Tetragonal Sc4NbCo5 from first principles

The starting structure is a calculated one from the Alexandria database (agm006120164).

Structure relaxed by r2SCAN in a DFT program. Also run on that structure: the hybrid HSE06. Relaxed separately: PBEsol and the machine-learned potential PET-OMat-S.

Computing times, on virtual CPUs of a shared AMD EPYC server
Method | k-points | One run
r2SCAN | 10×10×2 | 61 s on 2 CPUs
PBEsol | 10×10×2 | 61 s on 1 CPU
r2SCAN+rVV10 | 10×10×2 | 60 s on 1 CPU
HSE06 | 10×10×2 | 43 s on 12 CPUs
HISS | 10×10×2 | 46 s on 12 CPUs
PET-OMat-S | n/a | under 1 s on 1 CPU
One run is the wall time to compute the 10-atom cell from scratch, at fixed geometry with those k-points, plus any analysis of its bands, orbitals and charges, which differs between methods.

r2SCAN tends to overstate a metal's moments. HSE06 tends to make a metal's bands too wide and its moments too large, so a GGA is often nearer to measurement. The density of states is a broadened average over interpolated bands, and can be 20% or more from the value at the Fermi level itself. The spins were started parallel, and another order may lie lower.

data_Sc4NbCo5
_symmetry_space_group_name_H-M 'P4/mmm'
_symmetry_Int_Tables_number 123
_cell_length_a 3.119
_cell_length_b 3.119
_cell_length_c 15.774
_cell_angle_alpha 90
_cell_angle_beta 90
_cell_angle_gamma 90
loop_
_atom_site_label
_atom_site_fract_x
_atom_site_fract_y
_atom_site_fract_z
Sc1 0 0 0.2016
Sc2 0 0 0.4002
Co1 0.5 0.5 0.5
Co2 0.5 0.5 0.0903
Co3 0.5 0.5 0.2982
Nb1 0 0 0

At 0 K, PBEsol finds no imaginary vibration at the zone centre.

Property | Method and value
Formation energy (eV/atom) | r2SCAN gives −0.300, PBEsol gives −0.305, PET-OMat-S gives −0.303
Spin moment per atom (μB) | r2SCAN gives 0.26, HSE06 gives 0.26, PBEsol gives 0.18
Volume per atom (Å³) | r2SCAN gives 15.35, PBEsol gives 14.55, PET-OMat-S gives 15.21
Bulk modulus (GPa) | PBEsol gives 132, PET-OMat-S gives 117
Density of states at E_F (states/eV per atom) | r2SCAN gives 0.45, HSE06 gives 0.37, PBEsol gives 0.67
Shear modulus (GPa) | PBEsol gives 58, PET-OMat-S gives 54
Debye temperature from elasticity (K) | PBEsol gives 407, PET-OMat-S gives 396

It has no band gap in r2SCAN. It has none in HSE06 or HISS either.